MgV2F12 (I-42d)

The starting structure is that of MnAs2F12 (I-42d), with As replaced by V, and Mn replaced by Mg.

Method
VASP relaxed the atoms and the lattice in PBE+U, with PBE PAW potentials (F, Mg, V_pv), a 520 eV cutoff, Gaussian smearing of 0.05 eV, U = 3.25 eV on V d and 4×4×4 k-points along the computed cell's own vectors. r2SCAN was run once at that geometry, with no U, from the same starting spins. The spins are collinear and spin–orbit coupling is left out, so no moment has an orbital part. An atom's moment is the part within a sphere round it, so the atoms' moments needn't add up to the cell's.

Computing times, on virtual CPUs of a shared Intel Xeon server
Method | k-points | Work | Runs | Total CPU time
PBE+U (VASP) | 4×4×4 | 1 cell of 30 atoms, relaxed | 4 | 4.8 h
r2SCAN (VASP) | 4×4×4 | 1 cell of 30 atoms, fixed geometry | 1 | 3 h
A total includes any relaxation, mostly from another method's geometry, and further runs for band edges, spin states, other properties or references, whose cells and meshes can differ.

A machine-learned potential finds that the relaxed structure, once disturbed, distorts and gains about 25 meV per atom or more. The PBE+U formation energy is against the pure elements, each relaxed by the same method but with no U on V. It includes the fitted corrections of Wang et al. (2021) that the Materials Project uses: −0.462 eV for each F and −1.700 eV for each V. In a test on known compounds, such values lay typically 0.05 eV per atom from measured enthalpies, and over 0.18 in one case of ten. It doesn't show whether the crystal is stable against other compounds.

Structure
The crystal is tetragonal, I-42d (No. 122), with a = 7.555 Å, c = 15.847 Å. These and the sites are of the conventional cell, and the computed one has 30 atoms.

Element | Site | Position | Spin moment in PBE+U (μB) | Spin moment in r2SCAN (μB)
F | 16e | 0.0258, 0.3258, 0.0401 | 0.00 | 0.00
F | 16e | 0.0225, 0.1563, 0.3709 | 0.00 | 0.00
F | 16e | 0.4643, 0.2437, 0.0320 | 0.00 | 0.00
Mg | 4b | 0, 0, 1/2 | 0.00 | 0.00
V | 8c | 0, 0, 0.2824 | 0.00 | 0.00

Results
Property | Method and value
Net spin moment of the 30-atom cell | PBE+U gives 0.00 μB, r2SCAN gives 0.00 μB
Formation energy | PBE+U gives −3.012 eV/atom
Volume | PBE+U gives 15.07 Å³ per atom

In PBE+U the state given has no atom with a moment of 0.1 μB or more, and a gap at the computed k-points. Its spins started with sizes of 3 μB on V. The crystal was first relaxed from a start with parallel spins, and two other patterns of signs were then tried at that geometry. Both ended with much the same moments as the first. An order that wasn't tried may lie lower. The relaxation kept the symmetry of the atoms and their starting spins. Any distortions of under 0.02 Å were then averaged out.